Orthorhombic TiV2Sn from first principles

TiV2Sn was modelled from TiNb2Sn (Ama2) by replacing Nb by V.

Structure relaxed by r2SCAN in our DFT code. Also run on that structure: the hybrid HSE06 (our DFT code). Relaxed separately: PBEsol (our DFT code) and the machine-learned potential SevenNet-0.

Computing times, on virtual CPUs of a shared AMD EPYC server
Method | k-points | One run
r2SCAN (our DFT code) | 8×8×8 | 2.3 min on 1 CPU
PBEsol (our DFT code) | 8×8×8 | 96 s on 1 CPU
revTPSS (VASP) | 8×8×8 | not given
HSE06 (our DFT code) | 7×7×7 | 2.9 min on 6 CPUs
HSE03 (our DFT code) | 7×7×7 | 86 s on 6 CPUs
SevenNet-0 | n/a | under 1 s on 1 CPU
One run is the wall time to compute the 8-atom cell from scratch, at fixed geometry with those k-points, plus any analysis of its bands, orbitals and charges, which differs between methods.

HSE06 tends to make a metal's bands too wide and its moments too large, so a GGA is often nearer to measurement. The density of states is a broadened average over interpolated bands, and can be 20% or more from the value at the Fermi level itself.

The crystal is orthorhombic (Ama2). Its primitive cell in extended XYZ format, in Å:
8
Lattice="5.0382 0 0 0 3.4722 3.6442 0 -3.4722 3.6442" pbc="T T T"
Ti 1.26 2.557 3.642
Ti 3.779 -2.557 3.642
V 0 0 4.54
V 2.519 0 4.54
V 1.26 0.939 1.733
V 3.779 -0.939 1.733
Sn 1.26 -1.685 2.696
Sn 3.779 1.685 2.696

At 0 K, PBEsol finds it unstable against strain.

Method | Formation energy (eV/atom) | Volume per atom (Å³) | Density of states at E_F (states/eV per atom) | Highest phonon at Γ (cm⁻¹)
r2SCAN | −0.140 | 15.94 | 1.59 | n/a
HSE06 | n/a | n/a | 1.02 | n/a
PBEsol | −0.158 | 15.56 | 1.71 | 283
SevenNet-0 | −0.177 | 16.05 | n/a | 234

It has no band gap in r2SCAN, and the states at the Fermi level are mainly V d and Ti d. It has none in HSE06 or HSE03 either.